Tetragonal MgCdBeZnS4 from first principles

MgCdBeZnS4 was modelled from MgCdHg2S4 (I-42m) by replacing 50% of the Hg by Zn in an ordered pattern, then replacing Hg by Be.

The geometry is from HSE06 (VASP, 450 eV cutoff) under symmetry constraints. Values from r2SCAN (VASP), the machine-learned potential PET-OMAD-S and PBEsol (GPAW) follow a separate relaxation.

Computing times, on virtual CPUs of a shared AMD EPYC server
Method | k-points | One run
HSE06 (VASP) | 3×3×3 | not given
PBEsol (GPAW) | 7×7×7 | 7.2 min on 4 CPUs
r2SCAN (VASP) | 7×7×7 | not given
PET-OMAD-S | n/a | under 1 s on 1 CPU
One run is the wall time to compute the 8-atom cell from scratch, at fixed geometry with those k-points, plus any analysis of its bands, orbitals and charges, which differs between methods. Semilocal runs correct the energies, forces and stresses of HSE06 (VASP) for a coarse k-mesh, and a single run's time leaves them out.

The formation energy's elemental references include the S8 molecule. The HSE06 k-mesh is coarse, which can put its gap about 0.05 eV off.

The crystal is tetragonal, I-4 (No. 82), with a = 5.404 Å, c = 11.070 Å. Its sites are Mg 2a (0, 0, 0); S 8g (0.239, 0.277, 0.3588); Cd 2b (0, 0, 1/2); Zn 2d (1/2, 0, 1/4); Be 2c (0, 1/2, 1/4). Mg has 4 S at 2.43 Å; Be has 4 S at 2.14 Å; Zn has 4 S at 2.38 Å.

Property | Method and value
Band gap (eV) | HSE06 gives 3.64, r2SCAN gives 3.10, PBEsol gives 2.46
Formation energy (eV/atom) | HSE06 gives −1.056, r2SCAN gives −1.120, PET-OMAD-S gives −0.960, PBEsol gives −0.961
Volume per atom (Å³) | HSE06 gives 20.20, r2SCAN gives 20.14, PET-OMAD-S gives 19.78, PBEsol gives 19.80
Bulk modulus (GPa) | PET-OMAD-S gives 70
Harmonic-mean electron mass (m_e) | r2SCAN gives 0.256
Harmonic-mean hole mass (m_e) | r2SCAN gives 0.55

In HSE06 the gap is direct; the valence edge is mainly S p.

At 0 K, PET-OMAD-S finds no imaginary vibration in a supercell of 64 atoms.